Crystal record: MoFeCoGe (F-43m)

This crystal was derived from CrFeCoGe (F-43m) by replacing Cr by Mo.

How was it computed?
Our DFT code relaxed the cell in r2SCAN, with our DFT code's soft PAW datasets, plane waves to 500 eV, Gaussian smearing of 0.1 eV. A copy was also relaxed with PBEsol (our DFT code) and the machine-learned potential MACE-MPA-0.

Computing times, on virtual CPUs of a shared AMD EPYC server
Method | k-points | One run
r2SCAN (our DFT code) | 11×11×11 | 61 s on 1 CPU
PBEsol (our DFT code) | 11×11×11 | 39 s on 1 CPU
r2SCAN+rVV10 (our DFT code) | 11×11×11 | 2.5 min on 1 CPU
RPA@PBEsol (VASP) | n/a | not given
MACE-MPA-0 | n/a | under 1 s on 1 CPU
PBEsol+DMFT (w2dynamics) | 18×18×18 | not given
One run is the wall time to compute the 4-atom cell from scratch, at fixed geometry with those k-points, plus any analysis of its bands, orbitals and charges, which differs between methods. The RPA's time for a cell covers about twenty starts of its program, on the primitive cell and several k-meshes, which count as one run. DMFT's k-points and times are for primitive cells, which can have fewer atoms, and one run covers its bands and all the iterations of its loop.

r2SCAN tends to overstate a metal's moments. Bulk MoFeCoGe was computed with parallel spins. At its relaxed geometry under PBEsol, one antiparallel start ends about 50 meV per magnetic atom higher, and no other order was tried.

Where are the atoms?
data_MoFeCoGe
_symmetry_space_group_name_H-M 'F-43m'
_symmetry_Int_Tables_number 216
_cell_length_a 5.853
_cell_length_b 5.853
_cell_length_c 5.853
_cell_angle_alpha 90
_cell_angle_beta 90
_cell_angle_gamma 90
loop_
_atom_site_label
_atom_site_fract_x
_atom_site_fract_y
_atom_site_fract_z
Mo1 0 0 0
Fe1 0.25 0.25 0.25
Co1 0.25 0.25 0.75
Ge1 0 0 0.5

What is known of its stability?
At 0 K, PBEsol finds no imaginary vibration at the zone centre, though MACE-MPA-0 finds it unstable against strain. In r2SCAN it is unstable against its elements. The RPA's numerical error is about 5 meV per atom in a crystal with a clear gap and 15 in one without (40 in a magnetic metal), or at times three times that, so it doesn't resolve smaller differences. Its formation energies count from magnetic elements whose own energies can be 0.1 to 0.2 eV per atom off. In RPA@PBEsol (VASP), at the r2SCAN geometry and so with some strain energy, this crystal's formation energy from the elements is 0.048 eV/atom.

What does the calculation predict?
Property | Method and value
Formation energy (eV/atom) | r2SCAN gives 0.095, PBEsol gives −0.019, MACE-MPA-0 gives 0.037
Spin moment per atom (μB) | r2SCAN gives 0.73, PBEsol gives 0.68
Volume per atom (Å³) | r2SCAN gives 12.53, PBEsol gives 12.29, MACE-MPA-0 gives 12.51
Bulk modulus (GPa) | r2SCAN gives 230, PBEsol gives 242

It has no band gap in r2SCAN, and the states at the Fermi level are mainly Mo d and Fe d. The hybrid HSE06 in our DFT code has no result, as its electronic state failed the program's own checks. Dynamical mean-field theory (PBEsol+DMFT in w2dynamics; U = 7.3 eV and J = 0.88 eV on Co d; U = 6.6 eV and J = 0.82 eV on Fe d; U = 3.2 eV and J = 0.53 eV on Mo d) describes the paramagnet at 600 K. Such results depend on U and J. The paramagnet is a bad metal, in which d electrons of Fe scatter too strongly to form quasiparticles, so it has no mass enhancement. It has unscreened d moments of up to 1.2 μB.